Ta6NiAs2 (P-62m)

Ta6NiAs2 was derived from Ti6NiAs2 (P-62m) by replacing Ti by Ta.

PBEsol: plane-wave DFT (our DFT code), gave the structure
HSE06: hybrid DFT (our DFT code), relaxed for itself
SevenNet-l3i5: machine-learned potential, relaxed for itself
HISS: hybrid DFT (our DFT code), relaxed for itself

Computing times, on virtual CPUs of a shared AMD EPYC server
Method | k-points | One run
PBEsol (our DFT code) | 5×5×10 | 43 s on 1 CPU
r2SCAN (VASP) | 5×5×10 | not given
HSE06 (our DFT code) | 5×5×10 | 2.1 min on 6 CPUs
HISS (our DFT code) | 5×5×10 | 1.9 min on 6 CPUs
SevenNet-l3i5 | n/a | under 1 s on 1 CPU
PBEsol+DMFT (w2dynamics) | 12×6×6 | not given
One run is the wall time to compute the 9-atom cell from scratch, at fixed geometry with those k-points, plus any analysis of its bands, orbitals and charges, which differs between methods. DMFT's k-points and times are for primitive cells, which can have fewer atoms, and one run covers its bands and all the iterations of its loop.

A machine-learned potential finds that this structure, once disturbed, distorts and gains at least 12 meV per atom. The properties listed below are for a state with no moment on Ni. HSE06 tends to make a metal's bands too wide and its moments too large, so a GGA is often nearer to measurement. HISS tends to make a metal's bands too wide and its moments too large, so a GGA is often nearer to measurement. HISS is a doubly range-separated hybrid on PBE, with exact exchange only at middle range. The density of states is a broadened average over interpolated bands, and can be 20% or more from the value at the Fermi level itself.

Formation energy (eV/atom): PBEsol gives −0.309, HSE06 gives −0.370, SevenNet-l3i5 gives −0.391
Volume per atom (Å³): PBEsol gives 16.14, HSE06 gives 16.32, SevenNet-l3i5 gives 16.68, HISS gives 16.17
Bulk modulus (GPa): SevenNet-l3i5 gives 199
Density of states at E_F (states/eV per atom): PBEsol gives 0.79, HSE06 gives 0.59, HISS gives 0.55

It has no band gap in PBEsol, and the states at the Fermi level are mainly Ta d. It has none in HSE06 or HISS either. Dynamical mean-field theory (PBEsol+DMFT in w2dynamics; U = 8.5 eV and J = 0.93 eV on Ni d; a static U of 2 eV on As p) describes the paramagnet at 600 K. Such results depend on U and J, and some true Mott insulators stay metals. The paramagnet is a Fermi liquid. It has a mass enhancement of 1.0 and no large unscreened d moment.

At 0 K, SevenNet-l3i5 finds no imaginary vibration in a supercell of 36 atoms.

The crystal is hexagonal (P-62m). Its primitive cell in extended XYZ format, in Å:
9
Lattice="6.9488 0 0 -3.4744 6.0178 0 0 0 3.4727" pbc="T T T"
Ta 2.831 0 0
Ta 2.059 3.566 0
Ta -1.415 2.451 0
Ta 5.221 0 1.736
Ta 0.864 1.496 1.736
Ta -2.611 4.522 1.736
Ni 0 0 0
As 0 4.012 1.736
As 3.474 2.006 1.736